Relaxed structures: In2GaAsSb2

A uniaxial stress strained In2GaAsSb2 along [100]. Positive strain is tensile. Indices refer to the conventional cell of the ordered crystal (Pmn21). The atoms and the rest of the lattice relaxed, so that the only stress is the imposed one.

In2GaAsSb2 (Pmn21), relaxed in r2SCAN (VASP):
{"group": "Pmn2_1", "cell": {"a": 4.431, "b": 13.313, "c": 6.259}, "sites": [["As", "2a", 0, 0.4168, 0.7651], ["Ga", "2a", 0, 0.2643, 0.9884], ["In", "2a", 0, 0.5766, 0.0227], ["In", "2a", 0, 0.9133, 0.9866], ["Sb", "2a", 0, 0.0961, 0.7591], ["Sb", "2a", 0, 0.7395, 0.728]]}

In2GaAsSb2 (Pmn21), relaxed in LDA (CP2K):
{"group": "Pmn2_1", "cell": {"a": 4.381, "b": 13.15, "c": 6.171}, "sites": [["As", "2a", 0, 0.4166, 0.7644], ["Ga", "2a", 0, 0.2637, 0.9894], ["In", "2a", 0, 0.5768, 0.0218], ["In", "2a", 0, 0.9134, 0.987], ["Sb", "2a", 0, 0.0958, 0.7591], ["Sb", "2a", 0, 0.7398, 0.7284]]}

In2GaAsSb2 (Pmn21), -1.2% uniaxial strain along [100], relaxed in PBEsol (VASP):
{"group": "Pmn2_1", "cell": {"a": 4.363, "b": 13.267, "c": 6.259}, "sites": [["As", "2a", 0, 0.4171, 0.7656], ["Ga", "2a", 0, 0.2644, 0.9881], ["In", "2a", 0, 0.577, 0.0216], ["In", "2a", 0, 0.9137, 0.9853], ["Sb", "2a", 0, 0.0963, 0.7601], ["Sb", "2a", 0, 0.7398, 0.7293]]}

In2GaAsSb2 (Pmn21), -1.2% uniaxial strain along [100], relaxed in r2SCAN (VASP):
{"group": "Pmn2_1", "cell": {"a": 4.377, "b": 13.314, "c": 6.296}, "sites": [["As", "2a", 0, 0.4168, 0.766], ["Ga", "2a", 0, 0.2645, 0.9884], ["In", "2a", 0, 0.5767, 0.0216], ["In", "2a", 0, 0.9137, 0.985], ["Sb", "2a", 0, 0.0964, 0.7597], ["Sb", "2a", 0, 0.7395, 0.7292]]}

In2GaAsSb2 (Pmn21), -1.2% uniaxial strain along [100], relaxed in LDA (CP2K):
{"group": "Pmn2_1", "cell": {"a": 4.329, "b": 13.155, "c": 6.207}, "sites": [["As", "2a", 0, 0.4166, 0.7654], ["Ga", "2a", 0, 0.2637, 0.9886], ["In", "2a", 0, 0.5768, 0.0209], ["In", "2a", 0, 0.9135, 0.9858], ["Sb", "2a", 0, 0.0959, 0.76], ["Sb", "2a", 0, 0.7398, 0.7293]]}

In2GaAsSb2 (Pmn21), +1.2% uniaxial strain along [100], relaxed in PBEsol (VASP):
{"group": "Pmn2_1", "cell": {"a": 4.469, "b": 13.258, "c": 6.184}, "sites": [["As", "2a", 0, 0.4171, 0.7636], ["Ga", "2a", 0, 0.2645, 0.9895], ["In", "2a", 0, 0.5769, 0.0235], ["In", "2a", 0, 0.9136, 0.9879], ["Sb", "2a", 0, 0.0961, 0.7583], ["Sb", "2a", 0, 0.7398, 0.7272]]}

In2GaAsSb2 (Pmn21), +1.2% uniaxial strain along [100], relaxed in r2SCAN (VASP):
{"group": "Pmn2_1", "cell": {"a": 4.483, "b": 13.309, "c": 6.223}, "sites": [["As", "2a", 0, 0.4167, 0.764], ["Ga", "2a", 0, 0.2644, 0.9893], ["In", "2a", 0, 0.5766, 0.0234], ["In", "2a", 0, 0.9133, 0.9878], ["Sb", "2a", 0, 0.0961, 0.7583], ["Sb", "2a", 0, 0.7395, 0.7272]]}

In2GaAsSb2 (Pmn21), +1.2% uniaxial strain along [100], relaxed in LDA (CP2K):
{"group": "Pmn2_1", "cell": {"a": 4.434, "b": 13.146, "c": 6.133}, "sites": [["As", "2a", 0, 0.4166, 0.7633], ["Ga", "2a", 0, 0.2637, 0.9901], ["In", "2a", 0, 0.5767, 0.0228], ["In", "2a", 0, 0.9133, 0.9882], ["Sb", "2a", 0, 0.0958, 0.7582], ["Sb", "2a", 0, 0.7398, 0.7273]]}

In2GaAsSb2 (Pmn21), +2.4% uniaxial strain along [100], relaxed in PBEsol (VASP):
{"group": "Pmn2_1", "cell": {"a": 4.522, "b": 13.259, "c": 6.14}, "sites": [["As", "2a", 0, 0.417, 0.7626], ["Ga", "2a", 0, 0.2644, 0.9903], ["In", "2a", 0, 0.5769, 0.0243], ["In", "2a", 0, 0.9135, 0.9894], ["Sb", "2a", 0, 0.096, 0.7572], ["Sb", "2a", 0, 0.7399, 0.7262]]}

In2GaAsSb2 (Pmn21), +2.4% uniaxial strain along [100], relaxed in r2SCAN (VASP):
{"group": "Pmn2_1", "cell": {"a": 4.536, "b": 13.303, "c": 6.181}, "sites": [["As", "2a", 0, 0.4167, 0.7629], ["Ga", "2a", 0, 0.2644, 0.9901], ["In", "2a", 0, 0.5765, 0.0239], ["In", "2a", 0, 0.9133, 0.9896], ["Sb", "2a", 0, 0.096, 0.7573], ["Sb", "2a", 0, 0.7396, 0.7262]]}

In2GaAsSb2 (Pmn21), +2.4% uniaxial strain along [100], relaxed in LDA (CP2K):
{"group": "Pmn2_1", "cell": {"a": 4.486, "b": 13.149, "c": 6.086}, "sites": [["As", "2a", 0, 0.4164, 0.7623], ["Ga", "2a", 0, 0.2636, 0.991], ["In", "2a", 0, 0.5767, 0.0235], ["In", "2a", 0, 0.9134, 0.99], ["Sb", "2a", 0, 0.0957, 0.7568], ["Sb", "2a", 0, 0.7399, 0.7264]]}

In2GaAsSb2 (Pmn21), +2.4% uniaxial strain along [100], other dimensions held, relaxed in PBEsol (VASP):
{"group": "Pmn2_1", "cell": {"a": 4.522, "b": 13.261, "c": 6.219}, "sites": [["As", "2a", 0, 0.417, 0.763], ["Ga", "2a", 0, 0.2643, 0.9899], ["In", "2a", 0, 0.577, 0.0241], ["In", "2a", 0, 0.9133, 0.9895], ["Sb", "2a", 0, 0.0958, 0.7573], ["Sb", "2a", 0, 0.7398, 0.7263]]}

In2GaAsSb2 (Pmn21), +2.4% uniaxial strain along [100], other dimensions held, relaxed in r2SCAN (VASP):
{"group": "Pmn2_1", "cell": {"a": 4.536, "b": 13.315, "c": 6.259}, "sites": [["As", "2a", 0, 0.4166, 0.7636], ["Ga", "2a", 0, 0.2641, 0.9895], ["In", "2a", 0, 0.5766, 0.024], ["In", "2a", 0, 0.913, 0.9894], ["Sb", "2a", 0, 0.0957, 0.7573], ["Sb", "2a", 0, 0.7395, 0.7263]]}

In2GaAsSb2 (Pmn21), +2.4% uniaxial strain along [100], other dimensions held, relaxed in LDA (CP2K):
{"group": "Pmn2_1", "cell": {"a": 4.486, "b": 13.15, "c": 6.171}, "sites": [["As", "2a", 0, 0.4166, 0.7628], ["Ga", "2a", 0, 0.2636, 0.9905], ["In", "2a", 0, 0.5768, 0.0234], ["In", "2a", 0, 0.9131, 0.9897], ["Sb", "2a", 0, 0.0955, 0.7572], ["Sb", "2a", 0, 0.7398, 0.7265]]}
